Trigonal Pb3PdVO6 from first principles

The starting structure is that of Sr3CoRuO6 (R-3c), with Ru replaced by V, Co replaced by Pd, and Sr replaced by Pb.

VASP relaxed the atoms and the lattice in PBE+U, with PBE PAW potentials (O, V_pv, Pd, Pb_d), a 520 eV cutoff, Gaussian smearing of 0.05 eV, U = 3.25 eV on V d and 3×3×3 k-points along the computed cell's own vectors. r2SCAN was run once at that geometry, with no U, from the same starting spins. The spins are collinear and spin–orbit coupling is left out, so no moment has an orbital part. An atom's moment is the part within a sphere round it, so the atoms' moments needn't add up to the cell's. In a test, such moments on V to Ni lay typically 0.2 to 0.4 μB from measured ordered moments. In a test, a search of spin orders like the one below ended with antiparallel spins for three in four known antiferromagnets, and with parallel ones for seven in eight ferromagnets.

Computing times, on virtual CPUs of a shared Intel Xeon server
Method | k-points | Work | Runs | Total CPU time
PBE+U (VASP) | 3×3×3 | 1 cell of 22 atoms, relaxed | 8 | 3.3 h
r2SCAN (VASP) | 3×3×3 | 1 cell of 22 atoms, fixed geometry | 1 | 49 min
A total includes any relaxation, mostly from another method's geometry, and further runs for band edges, spin states, other properties or references, whose cells and meshes can differ.

A machine-learned potential finds that the relaxed structure, once disturbed, distorts and gains about 99 meV per atom or more. In a metal, r2SCAN tends to overstate moments. The PBE+U formation energy is against the pure elements, each relaxed by the same method but with no U on V. It includes the fitted corrections of Wang et al. (2021) that the Materials Project uses: −0.687 eV for each O and −1.700 eV for each V. In a test on known compounds, such values lay typically 0.05 eV per atom from measured enthalpies, and over 0.18 in one case of ten. It doesn't show whether the crystal is stable against other compounds.

The crystal is trigonal (R-3c). Its 22-atom cell in extended XYZ format, in Å:
22
Lattice="5.063 2.9231 3.6953 -5.063 2.9231 3.6953 0 -5.8462 3.6953" pbc="T T T"
O 1.565 -0.387 4.312
O -1.117 -1.162 4.312
O -0.447 1.548 4.312
O -4.616 -1.375 6.16
O 1.117 4.685 6.16
O 3.498 -3.31 6.16
O -1.565 0.387 6.774
O 1.117 1.162 6.774
O 0.447 -1.548 6.774
O 4.616 1.375 4.926
O -1.117 -4.685 4.926
O -3.498 3.31 4.926
V 0 0 5.543
V 0 0 0
Pd 0 0 2.771
Pd 0 0 8.314
Pb -1.669 2.923 6.467
Pb 3.366 -0.016 6.467
Pb -1.697 -2.907 6.467
Pb -3.366 0.016 4.619
Pb 1.697 2.907 4.619
Pb 1.669 -2.923 4.619

Spin moments in μB, in the same order of atoms:
PBE+U: 0.00 0.00 0.00 0.00 0.00 0.00 0.00 0.00 0.00 0.00 0.00 0.00 1.55 1.55 0.39 0.39 0.00 0.00 0.00 0.00 0.00 0.00
r2SCAN: −0.03 −0.03 −0.03 −0.03 −0.03 −0.03 −0.03 −0.03 −0.03 −0.03 −0.03 −0.03 1.25 1.25 −0.02 −0.02 0.00 0.00 0.00 0.00 0.00 0.00

Property | Method and value
Net spin moment of the 22-atom cell | PBE+U gives 4.20 μB, r2SCAN gives 2.20 μB
Formation energy | PBE+U gives −1.431 eV/atom
Volume | PBE+U gives 14.92 Å³ per atom

In PBE+U the state given has parallel spins, and no gap or one of under 0.1 eV. Its spins started with sizes of 3 μB on V. The crystal was first relaxed from a start with parallel spins, and one other pattern of signs was then tried at that geometry. The first state is the one given. The other had antiparallel spins that cancel, and lay 8 meV per atom of V above it. So small a difference leaves the true order open. The relaxation kept the symmetry of the atoms and their starting spins. Any distortions of under 0.02 Å were then averaged out. r2SCAN reached another spin state than PBE+U did.